Crystal record: AgSnGaS3 (Cmcm)

AgSnGaS3 was modelled from AgSnInS3 (Cmcm) by replacing In by Ga.

How was it computed?
We optimised the atoms and lattice with plane-wave r2SCAN in VASP, keeping the symmetry. We then ran the hybrid HSE06 (VASP) on the result. For comparison we relaxed it with PBEsol (GPAW).

Computing times, on virtual CPUs of a shared Intel Xeon server
Method | k-points | One run
r2SCAN (VASP) | 7×7×3 | not given
r2SCAN (GPAW) | 7×7×3 | 5.2 min on 8 CPUs
PBEsol (GPAW) | 7×7×3 | 4.4 min on 2 CPUs
r2SCAN+rVV10 (VASP) | 7×7×3 | not given
HLE17 (VASP) | 7×7×3 | not given
r2SCAN0 (VASP) | 4×4×1 | not given
HSE06 (VASP) | 4×4×1 | not given
One run is the wall time to compute the 12-atom cell from scratch, at fixed geometry with those k-points, plus any analysis of its bands, orbitals and charges, which differs between methods.

The formation energy's elemental references include the S8 molecule.

Where are the atoms?
The crystal is orthorhombic (Cmcm). Its primitive cell in extended XYZ format, in Å:
12
Lattice="-3.5708 0 0 -1.7854 7.0381 0 0 0 -10.1638" pbc="T T T"
S -3.571 0.498 -7.623
S -1.785 6.54 -2.541
S -3.571 5.393 -9.961
S -1.785 1.645 -0.203
S -1.785 1.645 -4.879
S -3.571 5.393 -5.285
Ag -3.571 4.676 -7.623
Ag -1.785 2.362 -2.541
Ga 0 0 0
Ga 0 0 -5.082
Sn -1.785 2.333 -7.623
Sn -3.571 4.705 -2.541

What does the calculation predict?
Property | r2SCAN | HSE06 | PBEsol
Band gap (eV) | 0.94 | 1.41 | 0.32
Formation energy (eV/atom) | −0.465 | n/a | −0.430
Volume per atom (Å³) | 21.29 | n/a | 20.42
Harmonic-mean electron mass (m_e) | 0.405 | n/a | 0.260

In r2SCAN the gap is indirect; the valence edge is mainly S p and Ag d. r2SCAN0 typically makes a semiconductor's gap 0.7 eV too wide. The hybrid r2SCAN0 in the program VASP disagrees on the band gap, giving 2.17 eV. HLE17 in the program VASP disagrees on the harmonic-mean electron mass, giving 0.623 m_e.

What is known of its stability?
At 0 K, the machine-learned potential MACE-MPA-0 finds a vibration that is very soft or unstable.